Crystal record: Tl2PtBr4Cl2 (I4/mmm)

Tl2PtBr4Cl2 was derived from Tl2PtCl6 (Fm-3m) by replacing 66.7% of the Cl by Br in an ordered pattern.

Method
r2SCAN: meta-GGA DFT (our DFT code), gave the structure
G0W0@r2SCAN: many-body GW (VASP), at the r2SCAN geometry
PBEsol: plane-wave DFT (our DFT code), relaxed for itself

Computing times, on virtual CPUs of a shared AMD EPYC server
Method | k-points | One run
r2SCAN (our DFT code) | 5×5×5 | 57 s on 1 CPU
PBEsol (our DFT code) | 5×5×5 | 24 s on 1 CPU
r2SCAN+SOC (our DFT code) | 5×5×5 | 63 s on 2 CPUs
HSE06 (our DFT code) | 3×3×3 | 50 s on 1 CPU
Hartree-Fock (our DFT code) | 3×3×3 | 79 s on 1 CPU
G0W0@r2SCAN (VASP) | 2×2×2 | not given
evGW0@r2SCAN (VASP) | 2×2×2 | not given
One run is the wall time to compute the 9-atom cell from scratch, at fixed geometry with those k-points, plus any analysis of its bands, orbitals and charges, which differs between methods.

The G0W0@r2SCAN gap is rough, as its basis and k-mesh aren't fully converged. Spin-orbit coupling is left out of the properties listed below, though the crystal holds Pt and Tl. The formation energy's elemental references include the Br2 molecule.

Properties
Property | r2SCAN | G0W0@r2SCAN | PBEsol
Band gap (eV) | 1.38 | 2.93 | 1.02
Formation energy (eV/atom) | −0.885 | n/a | −0.751
Volume per atom (Å³) | 29.32 | n/a | 27.78
Harmonic-mean electron mass (m_e) | 0.511 | n/a | 0.435

In r2SCAN the gap is indirect; the valence edge is mainly Br p; the conduction edge is mainly Br p and Pt d. The self-consistent evGW0@r2SCAN in the program VASP gives a band gap of 3.23 eV. Hartree-Fock typically makes a semiconductor's gap 5.9 eV too wide. Hartree-Fock in our DFT code disagrees on the band gap, giving 7.86 eV.

Stability
At 0 K, r2SCAN finds a vibration that is very soft or unstable.

Structure
The crystal is tetragonal (I4/mmm). Its primitive cell in extended XYZ format, in Å:
9
Lattice="0 5.0059 5.1343 5.1343 0 5.1343 5.1343 5.0059 0" pbc="T T T"
Br 2.479 5.006 5.134
Br 7.79 5.006 5.134
Br 5.134 5.006 2.479
Br 5.134 5.006 7.79
Cl 5.134 2.334 5.134
Cl 5.134 7.678 5.134
Pt 0 0 0
Tl 2.567 2.503 2.567
Tl 7.701 7.509 7.701